Computed properties of Hf3Zr3GeBi2 (P3)

This crystal was built from Zr6GeBi2 (P-62m) by rearranging the Ge and Bi atoms into a pattern of space group P-6, then making a 2 + 2 superlattice of Zr and Hf (0001) planes (on the ordered crystal's own axes).

We optimised the atoms and lattice with plane-wave r2SCAN in VASP, keeping the symmetry. For comparison we relaxed it with PBEsol (GPAW) and the machine-learned potential PET-MAD-S 1.6.

Computing times, on virtual CPUs of a shared Intel Xeon server
Method | k-points | One run
r2SCAN (VASP) | 5×5×4 | not given
PBEsol (GPAW) | 5×5×4 | 6.6 min on 8 CPUs
PET-MAD-S 1.6 | n/a | under 1 s on 1 CPU
One run is the wall time to compute the 18-atom cell from scratch, at fixed geometry with those k-points, plus any analysis of its bands, orbitals and charges, which differs between methods.

The density of states is a broadened average over interpolated bands, and can be 20% or more from the value at the Fermi level itself.

The crystal is trigonal (P3). Its primitive cell in POSCAR format:
Hf3Zr3GeBi2
1.0
7.7236 0 0
-3.8618 6.6889 0
0 0 7.8037
Bi Hf Zr Ge
4 6 6 2
Direct
0 0 0.003
0 0 0.4972
0.3333 0.6667 0.2435
0.3333 0.6667 0.7563
0.9606 0.5689 0.0017
0.6083 0.0394 0.0017
0.4311 0.3917 0.0017
0.9841 0.264 0.2489
0.2799 0.0159 0.2489
0.736 0.7201 0.2489
0.9751 0.5764 0.4978
0.6013 0.0249 0.4978
0.4236 0.3987 0.4978
0.987 0.2627 0.7514
0.2756 0.013 0.7514
0.7373 0.7244 0.7514
0.6667 0.3333 0.251
0.6667 0.3333 0.7493

Property | Method and value
Formation energy (eV/atom) | r2SCAN gives −0.370, PBEsol gives −0.383, PET-MAD-S 1.6 gives −0.397
Volume per atom (Å³) | r2SCAN gives 22.40, PBEsol gives 21.85, PET-MAD-S 1.6 gives 22.51
Bulk modulus (GPa) | PET-MAD-S 1.6 gives 107
Density of states within 0.4 eV of E_F (states/eV per atom) | r2SCAN gives 0.64, PBEsol gives 0.72

It has no band gap in r2SCAN, and the states at the Fermi level are mainly Zr d and Hf d. GAM in the program VASP disagrees on the formation energy, giving −0.194 eV/atom.

At 0 K, PET-MAD-S 1.6 finds no imaginary vibration at the zone centre.